Relaxed structures: MgV2O4

In MgV2O4, one V atom in 8 was replaced by Ru or Ta. All runs used one cell of 28 atoms, in which the atoms and the lattice relaxed.

Ru substituting for V in MgV2O4 (I41/amd), 1 in 8, spin-polarized, relaxed in r2SCAN:
{"group": "P2/m", "cell": {"a": 5.91, "b": 5.916, "c": 8.468, "beta": 91.08}, "sites": [["Mg", "2m", 0.2431, 0, 0.8789], ["Mg", "2n", 0.2398, 0.5, 0.6292], ["O", "2m", 0.0224, 0, 0.2588], ["O", "2m", 0.486, 0, 0.2535], ["O", "2n", 0.033, 0.5, 0.2424], ["O", "2n", 0.4895, 0.5, 0.237], ["O", "4o", 0.2394, 0.2384, 0.4906], ["O", "4o", 0.2481, 0.2691, 0.0126], ["Ru", "1g", 0.5, 0, 0.5], ["V", "1b", 0, 0.5, 0], ["V", "1c", 0, 0, 0.5], ["V", "1e", 0.5, 0.5, 0], ["V", "4o", 0.2576, 0.2468, 0.254]]}

Ru substituting for V in MgV2O4 (I41/amd), 1 in 8, spin-polarized, relaxed in PBEsol:
{"group": "P2/m", "cell": {"a": 5.864, "b": 5.873, "c": 8.409, "beta": 90.92}, "sites": [["Mg", "2m", 0.2425, 0, 0.8815], ["Mg", "2n", 0.2413, 0.5, 0.6322], ["O", "2m", 0.0185, 0, 0.2604], ["O", "2m", 0.4941, 0, 0.2539], ["O", "2n", 0.0345, 0.5, 0.2408], ["O", "2n", 0.4817, 0.5, 0.2404], ["O", "4o", 0.2394, 0.2381, 0.4928], ["O", "4o", 0.2502, 0.2686, 0.014], ["Ru", "1g", 0.5, 0, 0.5], ["V", "1b", 0, 0.5, 0], ["V", "1c", 0, 0, 0.5], ["V", "1e", 0.5, 0.5, 0], ["V", "4o", 0.2579, 0.2408, 0.2554]]}

Ta substituting for V in MgV2O4 (I41/amd), 1 in 8, spin-polarized, relaxed in r2SCAN:
{"group": "P2/m", "cell": {"a": 5.978, "b": 5.919, "c": 8.56, "beta": 90.05}, "sites": [["Mg", "2m", 0.2578, 0, 0.8764], ["Mg", "2n", 0.2479, 0.5, 0.6316], ["O", "2m", 0.0114, 0, 0.2653], ["O", "2m", 0.4752, 0, 0.2587], ["O", "2n", 0.0149, 0.5, 0.2343], ["O", "2n", 0.4883, 0.5, 0.2404], ["O", "4o", 0.2399, 0.2357, 0.4939], ["O", "4o", 0.253, 0.2703, 0.0081], ["Ta", "1c", 0, 0, 0.5], ["V", "1b", 0, 0.5, 0], ["V", "1e", 0.5, 0.5, 0], ["V", "1g", 0.5, 0, 0.5], ["V", "4o", 0.2549, 0.2606, 0.2468]]}

Ta substituting for V in MgV2O4 (I41/amd), 1 in 8, spin-polarized, relaxed in PBEsol (doubtful):
{"group": "P2/m", "cell": {"a": 5.906, "b": 5.907, "c": 8.464, "beta": 90.22}, "sites": [["Mg", "2m", 0.2432, 0, 0.8761], ["Mg", "2n", 0.2496, 0.5, 0.6277], ["O", "2m", 0.0295, 0, 0.2571], ["O", "2m", 0.4851, 0, 0.2606], ["O", "2n", 0.0112, 0.5, 0.2389], ["O", "2n", 0.4846, 0.5, 0.2394], ["O", "4o", 0.2502, 0.2697, 0.0072], ["O", "4o", 0.2545, 0.2371, 0.4908], ["Ta", "1g", 0.5, 0, 0.5], ["V", "1b", 0, 0.5, 0], ["V", "1c", 0, 0, 0.5], ["V", "1e", 0.5, 0.5, 0], ["V", "4o", 0.2467, 0.2627, 0.2443]]}
